Relaxed structures: Cu5In

Biaxial strain was applied to Cu5In in the (001) plane. Positive strain is tensile. Indices refer to the conventional cell of the ordered crystal (C2/m). On the cubic axes of the simpler crystal in which Cu and In aren't told apart, (001) is of the type {111}. The atoms and the rest of the lattice relaxed, so that the only stress is the imposed one.

Cu5In (C2/m), relaxed in r2SCAN (our DFT code):
{"group": "C2/m", "cell": {"a": 4.557, "b": 8.027, "c": 4.513, "beta": 108.25}, "sites": [["Cu", "2a", 0, 0, 0], ["Cu", "4g", 0, 0.3206, 0], ["Cu", "4h", 0, 0.1666, 0.5], ["In", "2d", 0, 0.5, 0.5]]}

Cu5In (C2/m), relaxed in LDA (SIESTA):
{"group": "C2/m", "cell": {"a": 4.335, "b": 8.186, "c": 4.294, "beta": 103.03}, "sites": [["Cu", "2a", 0, 0, 0], ["Cu", "4g", 0, 0.3186, 0], ["Cu", "4h", 0, 0.1692, 0.5], ["In", "2d", 0, 0.5, 0.5]]}

Cu5In (C2/m), -3% biaxial strain in the (001) plane, relaxed in r2SCAN (our DFT code):
{"group": "C2/m", "cell": {"a": 4.42, "b": 7.787, "c": 4.604, "beta": 107.45}, "sites": [["Cu", "2a", 0, 0, 0], ["Cu", "4g", 0, 0.3247, 0], ["Cu", "4h", 0, 0.1672, 0.5], ["In", "2d", 0, 0.5, 0.5]]}

Cu5In (C2/m), -3% biaxial strain in the (001) plane, relaxed in PBEsol (our DFT code):
{"group": "C2/m", "cell": {"a": 4.402, "b": 7.745, "c": 4.587, "beta": 107.57}, "sites": [["Cu", "2a", 0, 0, 0], ["Cu", "4g", 0, 0.325, 0], ["Cu", "4h", 0, 0.167, 0.5], ["In", "2d", 0, 0.5, 0.5]]}

Cu5In (C2/m), -3% biaxial strain in the (001) plane, relaxed in HSE06 (our DFT code):
{"group": "C2/m", "cell": {"a": 4.455, "b": 7.926, "c": 4.651, "beta": 107.36}, "sites": [["Cu", "2a", 0, 0, 0], ["Cu", "4g", 0, 0.326, 0], ["Cu", "4h", 0, 0.1678, 0.5], ["In", "2d", 0, 0.5, 0.5]]}

Cu5In (C2/m), -3% biaxial strain in the (001) plane, relaxed in LDA (SIESTA) (doubtful: it relaxed to a cell whose proportions differ from the given one's by over 8%):
{"group": "C2/m", "cell": {"a": 4.231, "b": 7.941, "c": 4.318, "beta": 96.52}, "sites": [["Cu", "2a", 0, 0, 0], ["Cu", "4g", 0, 0.3217, 0], ["Cu", "4h", 0, 0.1693, 0.5], ["In", "2d", 0, 0.5, 0.5]]}

Cu5In (C2/m), -1.5% biaxial strain in the (001) plane, relaxed in r2SCAN (our DFT code):
{"group": "C2/m", "cell": {"a": 4.488, "b": 7.907, "c": 4.553, "beta": 107.73}, "sites": [["Cu", "2a", 0, 0, 0], ["Cu", "4g", 0, 0.3227, 0], ["Cu", "4h", 0, 0.167, 0.5], ["In", "2d", 0, 0.5, 0.5]]}

Cu5In (C2/m), -1.5% biaxial strain in the (001) plane, relaxed in PBEsol (our DFT code):
{"group": "C2/m", "cell": {"a": 4.47, "b": 7.865, "c": 4.537, "beta": 107.89}, "sites": [["Cu", "2a", 0, 0, 0], ["Cu", "4g", 0, 0.323, 0], ["Cu", "4h", 0, 0.1668, 0.5], ["In", "2d", 0, 0.5, 0.5]]}

Cu5In (C2/m), -1.5% biaxial strain in the (001) plane, relaxed in HSE06 (our DFT code):
{"group": "C2/m", "cell": {"a": 4.524, "b": 8.049, "c": 4.613, "beta": 107.81}, "sites": [["Cu", "2a", 0, 0, 0], ["Cu", "4g", 0, 0.3246, 0], ["Cu", "4h", 0, 0.1677, 0.5], ["In", "2d", 0, 0.5, 0.5]]}

Cu5In (C2/m), -1.5% biaxial strain in the (001) plane, relaxed in LDA (SIESTA):
{"group": "C2/m", "cell": {"a": 4.274, "b": 8.064, "c": 4.326, "beta": 101.91}, "sites": [["Cu", "2a", 0, 0, 0], ["Cu", "4g", 0, 0.3205, 0], ["Cu", "4h", 0, 0.1696, 0.5], ["In", "2d", 0, 0.5, 0.5]]}

Cu5In (C2/m), +1.5% biaxial strain in the (001) plane, relaxed in r2SCAN (our DFT code):
{"group": "C2/m", "cell": {"a": 4.625, "b": 8.148, "c": 4.471, "beta": 108.8}, "sites": [["Cu", "2a", 0, 0, 0], ["Cu", "4g", 0, 0.318, 0], ["Cu", "4h", 0, 0.166, 0.5], ["In", "2d", 0, 0.5, 0.5]]}

Cu5In (C2/m), +1.5% biaxial strain in the (001) plane, relaxed in PBEsol (our DFT code):
{"group": "C2/m", "cell": {"a": 4.607, "b": 8.104, "c": 4.452, "beta": 108.94}, "sites": [["Cu", "2a", 0, 0, 0], ["Cu", "4g", 0, 0.3185, 0], ["Cu", "4h", 0, 0.1659, 0.5], ["In", "2d", 0, 0.5, 0.5]]}

Cu5In (C2/m), +1.5% biaxial strain in the (001) plane, relaxed in HSE06 (our DFT code):
{"group": "C2/m", "cell": {"a": 4.662, "b": 8.294, "c": 4.525, "beta": 108.57}, "sites": [["Cu", "2a", 0, 0, 0], ["Cu", "4g", 0, 0.3204, 0], ["Cu", "4h", 0, 0.167, 0.5], ["In", "2d", 0, 0.5, 0.5]]}

Cu5In (C2/m), +1.5% biaxial strain in the (001) plane, relaxed in LDA (SIESTA):
{"group": "C2/m", "cell": {"a": 4.4, "b": 8.309, "c": 4.265, "beta": 104.18}, "sites": [["Cu", "2a", 0, 0, 0], ["Cu", "4g", 0, 0.3165, 0], ["Cu", "4h", 0, 0.1686, 0.5], ["In", "2d", 0, 0.5, 0.5]]}

Cu5In (C2/m), +3% biaxial strain in the (001) plane, relaxed in r2SCAN (our DFT code):
{"group": "C2/m", "cell": {"a": 4.694, "b": 8.268, "c": 4.423, "beta": 109.32}, "sites": [["Cu", "2a", 0, 0, 0], ["Cu", "4g", 0, 0.3152, 0], ["Cu", "4h", 0, 0.1651, 0.5], ["In", "2d", 0, 0.5, 0.5]]}

Cu5In (C2/m), +3% biaxial strain in the (001) plane, relaxed in PBEsol (our DFT code):
{"group": "C2/m", "cell": {"a": 4.675, "b": 8.224, "c": 4.404, "beta": 109.45}, "sites": [["Cu", "2a", 0, 0, 0], ["Cu", "4g", 0, 0.3157, 0], ["Cu", "4h", 0, 0.1649, 0.5], ["In", "2d", 0, 0.5, 0.5]]}

Cu5In (C2/m), +3% biaxial strain in the (001) plane, relaxed in HSE06 (our DFT code):
{"group": "C2/m", "cell": {"a": 4.731, "b": 8.417, "c": 4.482, "beta": 108.81}, "sites": [["Cu", "2a", 0, 0, 0], ["Cu", "4g", 0, 0.3179, 0], ["Cu", "4h", 0, 0.1663, 0.5], ["In", "2d", 0, 0.5, 0.5]]}

Cu5In (C2/m), +3% biaxial strain in the (001) plane, relaxed in LDA (SIESTA):
{"group": "C2/m", "cell": {"a": 4.463, "b": 8.432, "c": 4.232, "beta": 105.29}, "sites": [["Cu", "2a", 0, 0, 0], ["Cu", "4g", 0, 0.3147, 0], ["Cu", "4h", 0, 0.168, 0.5], ["In", "2d", 0, 0.5, 0.5]]}

Cu5In (C2/m), +3% biaxial strain in the (001) plane, other dimensions held, relaxed in r2SCAN (our DFT code):
{"group": "C2/m", "cell": {"a": 4.694, "b": 8.268, "c": 4.526, "beta": 108.75}, "sites": [["Cu", "2a", 0, 0, 0], ["Cu", "4g", 0, 0.3161, 0], ["Cu", "4h", 0, 0.1659, 0.5], ["In", "2d", 0, 0.5, 0.5]]}

Cu5In (C2/m), +3% biaxial strain in the (001) plane, other dimensions held, relaxed in PBEsol (our DFT code):
{"group": "C2/m", "cell": {"a": 4.675, "b": 8.224, "c": 4.508, "beta": 108.89}, "sites": [["Cu", "2a", 0, 0, 0], ["Cu", "4g", 0, 0.3166, 0], ["Cu", "4h", 0, 0.1657, 0.5], ["In", "2d", 0, 0.5, 0.5]]}

Cu5In (C2/m), +3% biaxial strain in the (001) plane, other dimensions held, relaxed in HSE06 (our DFT code):
{"group": "C2/m", "cell": {"a": 4.731, "b": 8.417, "c": 4.58, "beta": 108.61}, "sites": [["Cu", "2a", 0, 0, 0], ["Cu", "4g", 0, 0.3192, 0], ["Cu", "4h", 0, 0.167, 0.5], ["In", "2d", 0, 0.5, 0.5]]}

Cu5In (C2/m), +3% biaxial strain in the (001) plane, other dimensions held, relaxed in LDA (SIESTA):
{"group": "C2/m", "cell": {"a": 4.467, "b": 8.432, "c": 4.306, "beta": 103.64}, "sites": [["Cu", "2a", 0, 0, 0], ["Cu", "4g", 0, 0.3151, 0], ["Cu", "4h", 0, 0.1686, 0.5], ["In", "2d", 0, 0.5, 0.5]]}
